Relaxed structures: Y2C

The outermost plane of Y on both faces of a (11-20) film of Y2C was replaced by Sc, La or Lu. The film has 12 atoms in its cell. They relaxed, at the in-plane lattice that an earlier step gave it.

A (11-20) film of Y2C, about 7 Å thick, with Lu for the outermost Y, relaxed in PBEsol:
12
Lattice="6.4201 -0.0009 0 -1.9738 5.8426 0 0 0 18.3013" pbc="T T F"
Lu 0.741 1.535 6.583
Lu 3.705 4.307 6.583
C -0.987 2.921 6.904
C 0 0 8.048
Y 4.43 1.466 8.337
Y 0.016 4.376 8.337
Y 1.003 1.455 9.964
Y 3.444 4.387 9.964
C -0.987 2.921 10.253
C 0 0 11.397
Lu 4.692 1.385 11.718
Lu -0.246 4.456 11.718
